Relaxed structures: InGa3S4

One point defect at a time was put into InGa3S4: S vacancy (site 1 of 4); In-on-S antisite (site 2 of 4); In vacancy. The perfect cell has 32 atoms. Its lattice was held, and the atoms relaxed.

A neutral S vacancy (site 1 of 4) in InGa3S4 (R3m), 32-atom cell, relaxed in r2SCAN+D3(BJ):
{"group": "R3m", "cell": {"a": 7.305, "c": 47.217}, "sites": [["Ga", "3a", 0, 0, 0.0256], ["Ga", "3a", 0, 0, 0.4708], ["Ga", "3a", 0, 0, 0.9741], ["Ga", "9b", 0.1668, 0.3336, 0.8044], ["Ga", "9b", 0.1696, 0.3393, 0.3589], ["Ga", "9b", 0.1772, 0.3544, 0.3069], ["In", "3a", 0, 0, 0.5262], ["In", "9b", 0.1667, 0.3335, 0.8599], ["S", "3a", 0, 0, 0.1157], ["S", "3a", 0, 0, 0.3793], ["S", "3a", 0, 0, 0.8872], ["S", "9b", 0.1668, 0.3337, 0.449], ["S", "9b", 0.167, 0.3341, 0.7147], ["S", "9b", 0.167, 0.3341, 0.953], ["S", "9b", 0.1673, 0.3347, 0.2206]]}

A neutral S vacancy (site 1 of 4) in InGa3S4 (R3m), 32-atom cell, relaxed in rVV10:
{"group": "R3m", "cell": {"a": 7.457, "c": 47.121}, "sites": [["Ga", "3a", 0, 0, 0.0266], ["Ga", "3a", 0, 0, 0.5297], ["Ga", "3a", 0, 0, 0.974], ["Ga", "9b", 0.0004, 0.5002, 0.5294], ["Ga", "9b", 0.0058, 0.5029, 0.9738], ["Ga", "9b", 0.0208, 0.5104, 0.0272], ["In", "3a", 0, 0, 0.4733], ["In", "9b", 0.0003, 0.5001, 0.4728], ["S", "3a", 0, 0, 0.1119], ["S", "3a", 0, 0, 0.6197], ["S", "3a", 0, 0, 0.8853], ["S", "9b", 0.0004, 0.5002, 0.8853], ["S", "9b", 0.0005, 0.5002, 0.3813], ["S", "9b", 0.0012, 0.5006, 0.6177], ["S", "9b", 0.0016, 0.5008, 0.1118]]}

A neutral In-on-S antisite (site 2 of 4) in InGa3S4 (R3m), 32-atom cell, spin-polarized, relaxed in r2SCAN+D3(BJ):
{"group": "R3m", "cell": {"a": 7.305, "c": 47.217}, "sites": [["Ga", "3a", 0, 0, 0.0297], ["Ga", "3a", 0, 0, 0.4678], ["Ga", "3a", 0, 0, 0.9787], ["Ga", "9b", 0.1681, 0.3363, 0.3615], ["Ga", "9b", 0.1695, 0.3391, 0.3103], ["Ga", "9b", 0.1702, 0.3404, 0.7996], ["In", "3a", 0, 0, 0.5232], ["In", "3a", 0, 0, 0.907], ["In", "9b", 0.024, 0.512, 0.5214], ["S", "3a", 0, 0, 0.1093], ["S", "3a", 0, 0, 0.3821], ["S", "3a", 0, 0, 0.6203], ["S", "9b", 0.0005, 0.5003, 0.6227], ["S", "9b", 0.0017, 0.5009, 0.3835], ["S", "9b", 0.0024, 0.5012, 0.1121], ["S", "9b", 0.0063, 0.5031, 0.8828]]}

A neutral In-on-S antisite (site 2 of 4) in InGa3S4 (R3m), 32-atom cell, spin-polarized, relaxed in rVV10:
{"group": "R3m", "cell": {"a": 7.457, "c": 47.121}, "sites": [["Ga", "3a", 0, 0, 0.0318], ["Ga", "3a", 0, 0, 0.4695], ["Ga", "3a", 0, 0, 0.5213], ["Ga", "9b", 0.0025, 0.5013, 0.4718], ["Ga", "9b", 0.0061, 0.503, 0.524], ["Ga", "9b", 0.0098, 0.5049, 0.0342], ["In", "3a", 0, 0, 0.593], ["In", "3a", 0, 0, 0.9752], ["In", "9b", 0.1757, 0.3514, 0.3113], ["S", "3a", 0, 0, 0.1175], ["S", "3a", 0, 0, 0.3924], ["S", "3a", 0, 0, 0.8811], ["S", "9b", 0.1675, 0.3351, 0.2117], ["S", "9b", 0.1681, 0.3362, 0.4493], ["S", "9b", 0.1684, 0.3367, 0.7215], ["S", "9b", 0.1704, 0.3407, 0.9489]]}

A neutral In vacancy in InGa3S4 (R3m), 32-atom cell, spin-polarized, relaxed in r2SCAN+D3(BJ):
{"group": "R3m", "cell": {"a": 7.305, "c": 47.217}, "sites": [["Ga", "3a", 0, 0, 0.0264], ["Ga", "3a", 0, 0, 0.4423], ["Ga", "3a", 0, 0, 0.9751], ["Ga", "9b", 0.0057, 0.5029, 0.976], ["Ga", "9b", 0.1674, 0.3349, 0.3611], ["Ga", "9b", 0.1719, 0.3437, 0.8062], ["In", "9b", 0.1686, 0.3372, 0.8619], ["S", "3a", 0, 0, 0.115], ["S", "3a", 0, 0, 0.385], ["S", "3a", 0, 0, 0.6226], ["S", "3a", 0, 0, 0.8881], ["S", "9b", 0.1672, 0.3344, 0.9537], ["S", "9b", 0.1676, 0.3352, 0.7158], ["S", "9b", 0.1755, 0.351, 0.4475], ["S", "9b", 0.1825, 0.365, 0.2174]]}

A neutral In vacancy in InGa3S4 (R3m), 32-atom cell, spin-polarized, relaxed in rVV10:
{"group": "R3m", "cell": {"a": 7.457, "c": 47.121}, "sites": [["Ga", "3a", 0, 0, 0.0259], ["Ga", "3a", 0, 0, 0.5559], ["Ga", "3a", 0, 0, 0.9735], ["Ga", "9b", 0.0028, 0.5014, 0.9726], ["Ga", "9b", 0.0109, 0.5054, 0.5265], ["Ga", "9b", 0.1685, 0.337, 0.3587], ["In", "9b", 0.0052, 0.5026, 0.4697], ["S", "3a", 0, 0, 0.1104], ["S", "3a", 0, 0, 0.3796], ["S", "3a", 0, 0, 0.6157], ["S", "3a", 0, 0, 0.885], ["S", "9b", 0.001, 0.5005, 0.3811], ["S", "9b", 0.0016, 0.5008, 0.6172], ["S", "9b", 0.0177, 0.5089, 0.886], ["S", "9b", 0.0363, 0.5182, 0.115]]}
